Relaxed structures: MgY2Ni4Ge3

In MgY2Ni4Ge3, every Ge atom was replaced by Si or Sn. Each began in the structure of MgY2Ni4Ge3, and the atoms and the lattice relaxed within its symmetry.

MgY2Ni4Ge3 (P-4m2), relaxed in PBEsol (VASP):
{"group": "P-4m2", "cell": {"a": 4.016, "c": 9.851}, "sites": [["Ge", "1b", 0.5, 0.5, 0], ["Ge", "2g", 0, 0.5, 0.6264], ["Mg", "1a", 0, 0, 0], ["Ni", "1c", 0.5, 0.5, 0.5], ["Ni", "1d", 0, 0, 0.5], ["Ni", "2g", 0, 0.5, 0.8582], ["Y", "2g", 0, 0.5, 0.2606]]}

MgY2Ni4Si3 (P-4m2), relaxed in PBEsol (VASP):
{"group": "P-4m2", "cell": {"a": 3.969, "c": 9.614}, "sites": [["Mg", "1a", 0, 0, 0], ["Ni", "1c", 0.5, 0.5, 0.5], ["Ni", "1d", 0, 0, 0.5], ["Ni", "2g", 0, 0.5, 0.8572], ["Si", "1b", 0.5, 0.5, 0], ["Si", "2g", 0, 0.5, 0.6239], ["Y", "2g", 0, 0.5, 0.2601]]}

MgY2Ni4Sn3 (P-4m2), unstable to distortion according to a learned potential, relaxed in PBEsol (VASP):
{"group": "P-4m2", "cell": {"a": 4.251, "c": 10.22}, "sites": [["Mg", "1a", 0, 0, 0], ["Ni", "1c", 0.5, 0.5, 0.5], ["Ni", "1d", 0, 0, 0.5], ["Ni", "2g", 0, 0.5, 0.8658], ["Sn", "1b", 0.5, 0.5, 0], ["Sn", "2g", 0, 0.5, 0.6289], ["Y", "2g", 0, 0.5, 0.2605]]}

MgY2Ni4Sn3 (P-4m2), held on the lattice of MgY2Ni4Ge3, relaxed in r2SCAN (VASP):
{"group": "P-4m2", "cell": {"a": 4.037, "c": 9.898}, "sites": [["Mg", "1a", 0, 0, 0], ["Ni", "1c", 0.5, 0.5, 0.5], ["Ni", "1d", 0, 0, 0.5], ["Ni", "2g", 0, 0.5, 0.8663], ["Sn", "1b", 0.5, 0.5, 0], ["Sn", "2g", 0, 0.5, 0.6321], ["Y", "2g", 0, 0.5, 0.253]]}

MgY2Ni4Sn3 (P-4m2), held on the lattice of MgY2Ni4Ge3, relaxed in PBEsol (VASP):
{"group": "P-4m2", "cell": {"a": 4.016, "c": 9.851}, "sites": [["Mg", "1a", 0, 0, 0], ["Ni", "1c", 0.5, 0.5, 0.5], ["Ni", "1d", 0, 0, 0.5], ["Ni", "2g", 0, 0.5, 0.8662], ["Sn", "1b", 0.5, 0.5, 0], ["Sn", "2g", 0, 0.5, 0.6324], ["Y", "2g", 0, 0.5, 0.2536]]}
